Relaxed structures: YN

The amount of F in YN was varied, by putting it in place of one N atom in cells of 54, 32 and 16 atoms. In each cell the atoms and the lattice relaxed.

YN (Fm-3m), relaxed in r2SCAN+SOC (our DFT code):
{"group": "Fm-3m", "cell": {"a": 4.896}, "sites": [["N", "4b", 0, 0, 0.5], ["Y", "4a", 0, 0, 0]]}

F substituting for N in YN (Fm-3m), 3.7% F, relaxed in r2SCAN (our DFT code):
{"group": "Fm-3m", "cell": {"a": 14.683}, "sites": [["F", "4b", 0, 0, 0.5], ["N", "24e", 0, 0, 0.1677], ["N", "32f", 0.1664, 0.1664, 0.1664], ["N", "48i", 0, 0.1652, 0.3348], ["Y", "4a", 0, 0, 0], ["Y", "24e", 0, 0, 0.3253], ["Y", "32f", 0.1666, 0.1666, 0.3334], ["Y", "48h", 0, 0.167, 0.167]]}

F substituting for N in YN (Fm-3m), 3.7% F, relaxed in PBEsol (our DFT code):
{"group": "Fm-3m", "cell": {"a": 14.566}, "sites": [["F", "4b", 0, 0, 0.5], ["N", "24e", 0, 0, 0.1677], ["N", "32f", 0.1664, 0.1664, 0.1664], ["N", "48i", 0, 0.1653, 0.3347], ["Y", "4a", 0, 0, 0], ["Y", "24e", 0, 0, 0.3256], ["Y", "32f", 0.1666, 0.1666, 0.3334], ["Y", "48h", 0, 0.167, 0.167]]}

F substituting for N in YN (Fm-3m), 3.7% F, relaxed in r2SCAN+SOC (our DFT code):
{"group": "Fm-3m", "cell": {"a": 14.682}, "sites": [["F", "4b", 0, 0, 0.5], ["N", "24e", 0, 0, 0.1677], ["N", "32f", 0.1664, 0.1664, 0.1664], ["N", "48i", 0, 0.1652, 0.3348], ["Y", "4a", 0, 0, 0], ["Y", "24e", 0, 0, 0.3253], ["Y", "32f", 0.1666, 0.1666, 0.3334], ["Y", "48h", 0, 0.167, 0.167]]}

F substituting for N in YN (Fm-3m), 3.7% F, relaxed in HSE06 (our DFT code):
{"group": "Fm-3m", "cell": {"a": 14.641}, "sites": [["F", "4b", 0, 0, 0.5], ["N", "24e", 0, 0, 0.1677], ["N", "32f", 0.1664, 0.1664, 0.1664], ["N", "48i", 0, 0.1651, 0.3349], ["Y", "4a", 0, 0, 0], ["Y", "24e", 0, 0, 0.3251], ["Y", "32f", 0.1667, 0.1667, 0.3333], ["Y", "48h", 0, 0.1669, 0.1669]]}

F substituting for N in YN (Fm-3m), 6.25% F, relaxed in r2SCAN (our DFT code):
{"group": "Im-3m", "cell": {"a": 9.788}, "sites": [["F", "2a", 0, 0, 0], ["N", "6b", 0, 0, 0.5], ["N", "24h", 0, 0.248, 0.248], ["Y", "8c", 0.25, 0.25, 0.25], ["Y", "12d", 0, 0.25, 0.5], ["Y", "12e", 0, 0, 0.2615]]}

F substituting for N in YN (Fm-3m), 6.25% F, relaxed in PBEsol (our DFT code):
{"group": "Im-3m", "cell": {"a": 9.71}, "sites": [["F", "2a", 0, 0, 0], ["N", "6b", 0, 0, 0.5], ["N", "24h", 0, 0.2481, 0.2481], ["Y", "8c", 0.25, 0.25, 0.25], ["Y", "12d", 0, 0.25, 0.5], ["Y", "12e", 0, 0, 0.261]]}

F substituting for N in YN (Fm-3m), 6.25% F, relaxed in r2SCAN+SOC (our DFT code):
{"group": "Im-3m", "cell": {"a": 9.788}, "sites": [["F", "2a", 0, 0, 0], ["N", "6b", 0, 0, 0.5], ["N", "24h", 0, 0.248, 0.248], ["Y", "8c", 0.25, 0.25, 0.25], ["Y", "12d", 0, 0.25, 0.5], ["Y", "12e", 0, 0, 0.2615]]}

F substituting for N in YN (Fm-3m), 6.25% F, relaxed in HSE06 (our DFT code):
{"group": "Im-3m", "cell": {"a": 9.761}, "sites": [["F", "2a", 0, 0, 0], ["N", "6b", 0, 0, 0.5], ["N", "24h", 0, 0.2479, 0.2479], ["Y", "8c", 0.25, 0.25, 0.25], ["Y", "12d", 0, 0.25, 0.5], ["Y", "12e", 0, 0, 0.2618]]}

F substituting for N in YN (Fm-3m), 12.5% F, relaxed in r2SCAN (our DFT code):
{"group": "Fm-3m", "cell": {"a": 9.782}, "sites": [["F", "4b", 0, 0, 0.5], ["N", "4a", 0, 0, 0], ["N", "24d", 0, 0.25, 0.25], ["Y", "8c", 0.25, 0.25, 0.25], ["Y", "24e", 0, 0, 0.242]]}

F substituting for N in YN (Fm-3m), 12.5% F, relaxed in PBEsol (our DFT code):
{"group": "Fm-3m", "cell": {"a": 9.703}, "sites": [["F", "4b", 0, 0, 0.5], ["N", "4a", 0, 0, 0], ["N", "24d", 0, 0.25, 0.25], ["Y", "8c", 0.25, 0.25, 0.25], ["Y", "24e", 0, 0, 0.2424]]}

F substituting for N in YN (Fm-3m), 12.5% F, relaxed in LDA (Quantum ESPRESSO):
{"group": "Fm-3m", "cell": {"a": 9.624}, "sites": [["F", "4b", 0, 0, 0.5], ["N", "4a", 0, 0, 0], ["N", "24d", 0, 0.25, 0.25], ["Y", "8c", 0.25, 0.25, 0.25], ["Y", "24e", 0, 0, 0.2428]]}

F substituting for N in YN (Fm-3m), 12.5% F, relaxed in r2SCAN+SOC (our DFT code):
{"group": "Fm-3m", "cell": {"a": 9.782}, "sites": [["F", "4b", 0, 0, 0.5], ["N", "4a", 0, 0, 0], ["N", "24d", 0, 0.25, 0.25], ["Y", "8c", 0.25, 0.25, 0.25], ["Y", "24e", 0, 0, 0.242]]}
